Relaxed structures: TiMoGe4

The outermost plane of Ge on both faces of a (110) film of TiMoGe4 was replaced by Al or Si. The film has 24 atoms in its cell. They relaxed, at the in-plane lattice that an earlier step gave it.

A (110) film of TiMoGe4, about 8 Å thick (on the ordered crystal's own axes), relaxed in PBEsol:
24
Lattice="8.7315 0 0 0 4.9237 0 0 0 20.7519" pbc="T T F"
Ge 3.999 2.866 6.448
Ge 6.787 0.304 6.46
Ti 0.022 3.818 7.317
Mo 2.291 1.406 7.579
Ge 4.551 0.244 7.674
Ge 6.393 2.764 7.677
Ge 8.598 1.367 8.326
Ge 2.23 3.871 8.531
Mo 6.586 0.047 9.325
Ti 4.337 2.496 9.282
Ge 0.033 3.728 10.02
Ge 2.194 1.305 10.138
Ge 6.56 2.498 10.614
Ge 4.399 0.075 10.732
Mo 2.22 3.755 11.427
Ti 8.703 1.307 11.47
Ge 6.596 4.856 12.221
Ge 4.232 2.435 12.426
Ge 2.027 1.039 13.075
Ge 0.185 3.558 13.078
Mo 6.657 2.397 13.173
Ti 4.388 4.909 13.435
Ge 8.365 0.937 14.304
Ge 2.422 3.499 14.292

A (110) film of TiMoGe4, about 8 Å thick (on the ordered crystal's own axes), relaxed in r2SCAN:
24
Lattice="8.7315 0 0 0 4.9237 0 0 0 20.7519" pbc="T T F"
Ge 6.793 0.292 6.377
Ge 3.931 2.904 6.39
Ti 0.037 3.828 7.291
Ge 4.571 0.245 7.589
Mo 2.307 1.415 7.598
Ge 6.384 2.795 7.598
Ge 8.556 1.367 8.212
Ge 2.223 3.885 8.549
Ti 4.356 2.485 9.226
Mo 6.586 0.034 9.294
Ge 0.044 3.738 10.018
Ge 2.234 1.308 10.169
Ge 6.6 2.494 10.583
Ge 4.409 0.064 10.734
Ti 8.722 1.318 11.526
Mo 2.22 3.769 11.458
Ge 6.589 4.842 12.203
Ge 4.191 2.436 12.54
Ge 2.019 1.007 13.154
Mo 6.673 2.388 13.154
Ge 0.206 3.558 13.162
Ti 4.403 4.898 13.461
Ge 8.296 0.899 14.362
Ge 2.428 3.511 14.375

A (110) film of TiMoGe4, about 8 Å thick (on the ordered crystal's own axes), with Al for the outermost Ge, relaxed in PBEsol:
24
Lattice="8.7315 0 0 0 4.9237 0 0 0 20.8572" pbc="T T F"
Al 2.911 3.686 6.435
Al 6.953 0.479 6.464
Ti 0.266 3.843 7.323
Ge 4.665 0.386 7.644
Mo 2.278 1.307 7.579
Ge 6.525 2.898 7.636
Ge 8.636 1.374 8.331
Ge 2.299 3.858 8.831
Ti 4.471 2.511 9.242
Mo 6.643 0.035 9.382
Ge 0.085 3.752 10.096
Ge 2.291 1.335 10.19
Ge 6.656 2.468 10.667
Ge 4.451 0.051 10.761
Mo 2.278 3.768 11.475
Ti 0.105 1.292 11.616
Ge 6.665 4.868 12.026
Ge 4.27 2.428 12.527
Ge 2.159 0.905 13.221
Ge 0.3 3.417 13.213
Mo 6.644 2.496 13.278
Ti 4.632 4.883 13.534
Al 7.277 0.117 14.422
Al 2.587 3.324 14.393

A (110) film of TiMoGe4, about 8 Å thick (on the ordered crystal's own axes), with Al for the outermost Ge, relaxed in r2SCAN:
24
Lattice="8.7315 0 0 0 4.9237 0 0 0 20.8572" pbc="T T F"
Al 6.925 0.363 6.308
Al 2.889 3.765 6.465
Ti 0.247 3.826 7.282
Ge 4.742 0.525 7.491
Mo 2.306 1.36 7.618
Ge 6.519 2.884 7.574
Ge 8.581 1.338 8.117
Ge 2.262 3.895 8.851
Ti 4.48 2.521 9.208
Mo 6.632 0.01 9.351
Ge 0.087 3.781 10.102
Ge 2.353 1.367 10.229
Ge 6.719 2.436 10.628
Ge 4.453 0.022 10.755
Mo 2.266 3.793 11.507
Ti 0.114 1.281 11.649
Ge 6.627 4.831 12.006
Ge 4.216 2.464 12.741
Mo 6.672 2.443 13.239
Ge 2.153 0.919 13.284
Ge 0.376 3.278 13.366
Ti 4.612 4.9 13.575
Al 7.255 0.037 14.393
Al 2.559 3.44 14.549

A (110) film of TiMoGe4, about 8 Å thick (on the ordered crystal's own axes), with Si for the outermost Ge, relaxed in PBEsol:
24
Lattice="8.7315 0 0 0 4.9237 0 0 0 20.8572" pbc="T T F"
Si 6.8 0.307 6.695
Si 4.034 2.849 6.68
Ti 0 3.8 7.353
Mo 2.303 1.428 7.616
Ge 4.545 0.224 7.685
Ge 6.383 2.749 7.715
Ge 8.618 1.361 8.412
Ge 2.214 3.878 8.579
Mo 6.578 0.046 9.393
Ti 4.337 2.494 9.364
Ge 0.023 3.724 10.071
Ge 2.188 1.311 10.178
Ge 6.554 2.492 10.679
Ge 4.389 0.078 10.787
Ti 8.703 1.309 11.493
Mo 2.212 3.757 11.464
Ge 6.58 4.849 12.279
Ge 4.252 2.441 12.445
Ge 2.017 1.054 13.142
Mo 6.669 2.375 13.242
Ge 0.18 3.579 13.173
Ti 4.366 0.003 13.504
Si 8.399 0.954 14.177
Si 2.434 3.496 14.162

A (110) film of TiMoGe4, about 8 Å thick (on the ordered crystal's own axes), with Si for the outermost Ge, relaxed in r2SCAN:
24
Lattice="8.7315 0 0 0 4.9237 0 0 0 20.8572" pbc="T T F"
Si 6.799 0.297 6.62
Si 3.994 2.88 6.623
Ti 0.01 3.814 7.327
Ge 4.565 0.226 7.606
Mo 2.326 1.444 7.643
Ge 6.372 2.784 7.639
Ge 8.575 1.359 8.3
Ge 2.203 3.897 8.599
Ti 4.347 2.48 9.314
Mo 6.581 0.032 9.371
Ge 0.031 3.735 10.068
Ge 2.22 1.311 10.213
Ge 6.586 2.492 10.644
Ge 4.397 0.067 10.789
Ti 8.712 1.322 11.544
Mo 2.215 3.771 11.487
Ge 6.569 4.829 12.258
Ge 4.21 2.443 12.558
Ge 2.006 1.018 13.218
Mo 6.691 2.358 13.214
Ge 0.2 3.576 13.251
Ti 4.376 4.912 13.53
Si 8.36 0.923 14.234
Si 2.433 3.506 14.237
